Relaxed structures from a DFT study of K on In's site in In2O3 (Ia-3); S6-symmetric In site

They can include metastable forms, forms that only their symmetry keeps from distorting, and reference structures, such as a clean host or a free molecule. Many lattices were held, and may come from another functional.

A supercell with the defect (31 In, 1 K and 48 O atoms, charge -2), relaxed in r2SCAN:
80
Lattice="0 0 -10.1756 0 10.1756 0 10.1756 0 0" pbc="T T T"
In 7.622 7.286 -10.146
In 2.554 7.95 -10.132
O 3.614 1.327 -9.192
O 6.481 3.738 -9.217
O 1.428 6.357 -9.215
O 8.552 8.7 -8.963
O 0.983 3.614 -8.849
O 3.743 4.106 -8.754
O 6.05 6.474 -8.813
O 4.192 8.735 -8.837
O 6.357 0.961 -8.748
O 8.962 1.624 -8.699
O 8.837 5.984 -8.735
O 1.476 8.962 -8.552
In 5.07 2.526 -7.988
In 10.132 7.621 -7.95
In 7.95 0.043 -7.621
In 2.188 5.07 -7.65
In 7.283 5.054 -7.635
In 2.89 10.146 -7.622
In 10.146 2.554 -7.285
In 5.122 7.636 -7.283
O 1.327 0.983 -6.561
O 8.813 4.126 -6.474
O 3.746 6.046 -6.525
O 6.438 9.217 -6.481
O 4.106 1.421 -6.433
O 6.047 3.651 -6.43
O 0.958 6.481 -6.438
O 9.215 8.748 -6.357
O 1.421 3.743 -6.069
O 8.735 1.339 -5.983
O 6.525 6.43 -6.046
O 3.702 8.813 -6.05
In 0 0 -5.088
In 5.088 0 -5.088
In 2.526 2.188 -5.105
In 7.636 2.893 -5.053
In 0 5.088 -5.088
In 5.088 5.088 -5.088
In 2.54 7.283 -5.122
In 7.65 7.988 -5.07
O 1.441 8.837 -4.192
O 6.474 1.363 -4.126
O 3.651 3.746 -4.129
O 8.754 6.433 -4.106
O 0.961 1.428 -3.818
O 3.738 0.958 -3.694
O 9.218 3.695 -3.737
O 6.43 4.129 -3.651
O 1.363 6.05 -3.701
O 4.129 6.525 -3.746
O 6.07 8.754 -3.743
O 8.849 9.192 -3.614
In 5.054 2.54 -2.892
In 0.03 7.622 -2.89
In 7.286 0.03 -2.553
In 2.226 10.132 -2.554
In 2.893 5.122 -2.54
In 7.988 5.105 -2.526
In 0.043 2.554 -2.225
In 5.105 7.65 -2.188
O 8.7 1.213 -1.623
O 1.213 8.552 -1.476
O 4.126 3.702 -1.363
O 1.339 4.192 -1.44
O 6.433 6.07 -1.421
O 3.818 9.215 -1.428
O 5.984 1.441 -1.339
O 9.193 6.561 -1.327
O 1.624 1.476 -1.213
O 8.748 3.818 -0.961
O 3.695 6.438 -0.958
O 6.561 8.849 -0.983
K 0.001 0.001 0.001
In 5.088 0 0
In 7.621 2.226 -0.043
In 2.554 2.89 -0.03
In 0 5.088 0
In 5.088 5.088 0

A supercell with the defect (63 In, 1 K and 96 O atoms, charge -2), relaxed in r2SCAN:
160
Lattice="-10.1756 -10.1756 0 -10.1756 0 -10.1756 0 -10.1756 -10.1756" pbc="T T T"
O -11.805 -11.656 -19.143
O -14.319 -13.867 -18.994
O -16.602 -16.236 -18.93
In -13.069 -15.277 -17.801
In -12.397 -10.13 -17.798
In -15.243 -12.71 -17.463
In -10.202 -7.614 -17.458
O -16.6 -14.298 -16.691
O -13.923 -11.13 -16.664
O -8.836 -9.185 -16.694
O -16.236 -18.93 -16.603
O -14.298 -16.691 -16.6
O -11.128 -11.594 -16.529
O -18.93 -16.602 -16.236
O -13.828 -13.914 -16.228
O -11.599 -8.83 -16.153
In -15.255 -15.255 -15.255
In -17.801 -13.068 -15.277
In -12.706 -12.359 -15.255
In -10.169 -10.169 -15.253
In -7.637 -7.971 -15.272
In -12.71 -17.464 -15.243
O -13.867 -18.994 -14.319
O -16.691 -16.6 -14.298
O -11.602 -13.914 -14.283
O -8.734 -11.514 -14.287
O -13.848 -8.825 -14.276
O -11.13 -16.665 -13.924
O -18.994 -14.319 -13.867
O -16.228 -13.828 -13.914
O -14.283 -11.602 -13.914
O -9.198 -8.74 -13.915
O -11.15 -6.507 -13.909
O -13.914 -16.228 -13.828
O -8.825 -14.276 -13.848
O -11.508 -11.139 -13.795
O -6.443 -9.201 -13.845
In -15.277 -17.801 -13.069
In -10.172 -12.712 -13.062
In -12.359 -15.255 -12.706
In -17.464 -15.243 -12.71
In -13.062 -10.172 -12.712
In -7.973 -10.171 -12.72
In -2.893 -10.149 -12.737
In -12.38 -5.079 -12.714
In -10.13 -17.798 -12.397
In -15.255 -12.706 -12.359
In -5.08 -12.714 -12.38
In -10.18 -7.631 -12.378
O -11.656 -19.143 -11.805
O -19.143 -11.805 -11.656
O -8.829 -16.153 -11.599
O -13.914 -14.283 -11.602
O -6.437 -11.154 -11.611
O -16.529 -11.129 -11.593
O -11.518 -9.198 -11.596
O -8.837 -6.064 -11.617
O -11.139 -13.795 -11.508
O -9.198 -11.595 -11.518
O -4.199 -8.752 -11.522
O -14.287 -8.734 -11.514
O -6.075 -6.504 -11.526
O -11.167 -3.658 -11.516
O -3.658 -11.515 -11.166
O -8.756 -8.834 -11.154
O -11.611 -6.437 -11.154
O -11.594 -16.53 -11.129
O -16.664 -13.924 -11.13
O -6.507 -13.909 -11.15
O -13.795 -11.508 -11.139
In -7.614 -17.458 -10.202
In -10.169 -15.253 -10.169
In -12.712 -13.062 -10.172
In -7.631 -12.379 -10.18
In -15.252 -10.169 -10.169
In -10.176 -10.176 -10.176
In -5.099 -10.182 -10.182
In -12.72 -7.973 -10.171
In -2.553 -7.954 -10.221
In -7.639 -7.289 -10.18
In -10.182 -5.099 -10.182
In -5.088 -5.088 -10.176
In -17.798 -12.397 -10.13
In -12.737 -2.893 -10.149
O -8.74 -13.914 -9.198
O -11.596 -11.518 -9.198
O -16.694 -8.836 -9.185
O -6.556 -8.844 -9.213
O -13.845 -6.443 -9.201
O -3.687 -6.428 -9.221
O -8.758 -3.822 -9.223
O -9.185 -16.694 -8.836
O -14.277 -13.848 -8.825
O -16.153 -11.599 -8.829
O -6.064 -11.617 -8.837
O -8.834 -11.154 -8.756
O -3.822 -9.223 -8.758
O -11.154 -8.756 -8.834
O -9.213 -6.556 -8.843
O -11.522 -4.199 -8.752
O -11.514 -14.287 -8.734
O -13.915 -9.198 -8.74
O -1.209 -8.546 -8.695
O -6.437 -6.068 -8.749
O -8.695 -1.209 -8.546
In -10.171 -12.72 -7.973
In -15.272 -7.637 -7.971
In -5.096 -7.645 -7.992
In -10.221 -2.553 -7.954
In -7.971 -15.272 -7.637
In -17.458 -10.202 -7.614
In -12.379 -10.18 -7.631
In -7.289 -10.18 -7.639
In -7.992 -5.096 -7.645
In -2.888 -5.108 -7.642
In -10.18 -7.639 -7.289
In -5.074 -2.55 -7.283
O -8.844 -9.213 -6.556
O -13.908 -11.15 -6.507
O -11.526 -6.075 -6.503
O -1.357 -6.033 -6.484
O -6.438 -4.124 -6.523
O -9.202 -13.845 -6.443
O -11.153 -11.611 -6.437
O -6.068 -8.749 -6.438
O -4.123 -6.523 -6.437
O -9.221 -3.687 -6.428
O -6.503 -11.526 -6.075
O -11.617 -8.838 -6.064
O -8.749 -6.437 -6.068
O -3.66 -3.751 -6.053
O -6.484 -1.357 -6.033
In -12.714 -12.38 -5.079
In -10.182 -10.182 -5.099
In -5.088 -10.176 -5.088
In -7.645 -7.992 -5.096
In -2.55 -7.283 -5.074
In -10.176 -5.088 -5.088
In -5.096 -5.096 -5.096
In 0 -5.088 -5.088
In -7.642 -2.888 -5.108
In -5.088 0 -5.088
O -8.752 -11.522 -4.199
O -6.523 -6.438 -4.123
O -1.421 -3.749 -4.115
O -9.223 -8.757 -3.822
O -6.053 -3.66 -3.751
O -11.515 -11.166 -3.658
O -6.428 -9.221 -3.687
O -3.751 -6.053 -3.66
O -4.115 -1.421 -3.749
In -10.149 -12.737 -2.893
In -5.108 -7.642 -2.888
In -7.954 -10.221 -2.553
In -7.283 -5.074 -2.55
O -6.033 -6.485 -1.357
O -3.749 -4.115 -1.421
O -8.546 -8.695 -1.209
In -5.088 -5.088 0
K 0.001 0.001 0.001

A supercell with the defect (31 In, 1 K and 48 O atoms, charge -2), relaxed in HSE06:
80
Lattice="0 0 -10.1514 0 10.1514 0 10.1514 0 0" pbc="T T T"
In 7.605 7.268 -10.12
In 2.548 7.929 -10.11
O 3.606 1.324 -9.168
O 6.464 3.729 -9.194
O 1.424 6.34 -9.191
O 8.533 8.675 -8.936
O 0.983 3.605 -8.828
O 6.037 6.458 -8.791
O 4.181 8.714 -8.816
O 6.34 0.961 -8.727
O 8.936 1.619 -8.675
O 3.733 4.094 -8.735
O 8.816 5.971 -8.714
O 1.476 8.936 -8.533
In 5.057 2.519 -7.97
In 10.11 7.604 -7.929
In 7.93 0.041 -7.604
In 7.265 5.043 -7.617
In 2.181 5.057 -7.632
In 2.883 10.12 -7.605
In 10.12 2.546 -7.268
In 5.109 7.617 -7.265
O 1.324 0.983 -6.546
O 8.791 4.115 -6.458
O 3.735 6.033 -6.507
O 6.422 9.194 -6.464
O 4.094 1.416 -6.418
O 6.033 3.645 -6.416
O 0.957 6.464 -6.422
O 9.191 8.727 -6.34
O 1.416 3.733 -6.058
O 8.714 1.336 -5.971
O 6.507 6.416 -6.033
O 3.693 8.791 -6.037
In 0 0 -5.076
In 5.076 0 -5.076
In 2.519 2.181 -5.094
In 0 5.076 -5.076
In 5.076 5.076 -5.076
In 2.534 7.265 -5.109
In 7.632 7.97 -5.057
In 7.617 2.887 -5.043
O 1.438 8.816 -4.181
O 6.458 1.361 -4.115
O 3.644 3.735 -4.118
O 8.735 6.418 -4.094
O 0.961 1.424 -3.812
O 3.729 0.958 -3.688
O 9.194 3.688 -3.729
O 1.361 6.037 -3.693
O 4.118 6.507 -3.735
O 6.058 8.735 -3.733
O 6.416 4.118 -3.644
O 8.828 9.169 -3.606
In 5.042 2.534 -2.887
In 0.031 7.605 -2.883
In 7.268 0.032 -2.546
In 2.887 5.109 -2.534
In 7.97 5.094 -2.519
In 2.222 10.11 -2.548
In 0.041 2.548 -2.222
In 5.094 7.632 -2.181
O 8.675 1.215 -1.619
O 1.215 8.533 -1.476
O 4.115 3.693 -1.361
O 1.336 4.181 -1.438
O 6.418 6.058 -1.416
O 3.812 9.191 -1.424
O 5.971 1.438 -1.336
O 9.168 6.546 -1.324
O 1.619 1.476 -1.215
O 8.727 3.812 -0.961
O 3.688 6.422 -0.957
O 6.546 8.828 -0.983
K 0 0 0
In 5.076 0 0
In 7.604 2.222 -0.041
In 2.546 2.883 -0.031
In 0 5.076 0
In 5.076 5.076 0

A supercell with the defect (31 In, 1 K and 48 O atoms, charge -2), relaxed in PBEsol:
80
Lattice="0 0 -10.1698 0 10.1698 0 10.1698 0 0" pbc="T T T"
In 7.617 7.279 -10.139
In 2.553 7.949 -10.129
O 3.616 1.327 -9.186
O 6.477 3.736 -9.21
O 1.423 6.359 -9.207
O 8.555 8.696 -8.964
O 0.983 3.616 -8.843
O 3.74 4.104 -8.751
O 6.046 6.471 -8.807
O 4.187 8.732 -8.83
O 6.359 0.963 -8.747
O 8.965 1.614 -8.697
O 8.83 5.983 -8.732
O 1.473 8.965 -8.556
In 5.068 2.524 -7.986
In 10.129 7.617 -7.949
In 7.949 0.041 -7.617
In 2.184 5.068 -7.645
In 7.276 5.052 -7.631
In 2.891 10.139 -7.618
In 10.139 2.552 -7.279
In 5.118 7.631 -7.276
O 1.327 0.983 -6.553
O 8.807 4.123 -6.471
O 3.743 6.044 -6.52
O 6.434 9.21 -6.477
O 4.104 1.419 -6.429
O 6.044 3.65 -6.427
O 0.959 6.477 -6.434
O 9.207 8.747 -6.359
O 1.419 3.74 -6.066
O 8.732 1.34 -5.983
O 6.52 6.427 -6.044
O 3.699 8.807 -6.046
In 0 0 -5.085
In 5.085 0 -5.085
In 2.524 2.184 -5.102
In 7.631 2.893 -5.052
In 0 5.085 -5.085
In 5.085 5.085 -5.085
In 2.539 7.276 -5.118
In 7.646 7.986 -5.068
O 1.437 8.83 -4.187
O 6.471 1.362 -4.123
O 3.65 3.743 -4.126
O 8.751 6.429 -4.104
O 0.963 1.423 -3.81
O 3.736 0.959 -3.692
O 9.21 3.692 -3.736
O 1.362 6.046 -3.699
O 4.126 6.52 -3.743
O 6.066 8.751 -3.74
O 6.427 4.126 -3.65
O 8.843 9.187 -3.616
In 5.052 2.539 -2.893
In 0.031 7.618 -2.891
In 7.279 0.031 -2.552
In 2.221 10.129 -2.552
In 2.893 5.118 -2.539
In 7.986 5.102 -2.524
In 0.041 2.553 -2.221
In 5.102 7.646 -2.184
O 8.696 1.205 -1.615
O 1.205 8.555 -1.473
O 4.123 3.699 -1.362
O 1.34 4.187 -1.437
O 6.429 6.066 -1.419
O 3.81 9.207 -1.423
O 5.983 1.437 -1.34
O 9.186 6.553 -1.327
O 1.614 1.473 -1.205
O 8.747 3.81 -0.963
O 3.692 6.434 -0.959
O 6.553 8.843 -0.983
In 5.085 0 0
In 7.617 2.221 -0.041
In 2.552 2.891 -0.031
In 0 5.085 0
In 5.085 5.085 0
K 10.169 10.169 -0.001
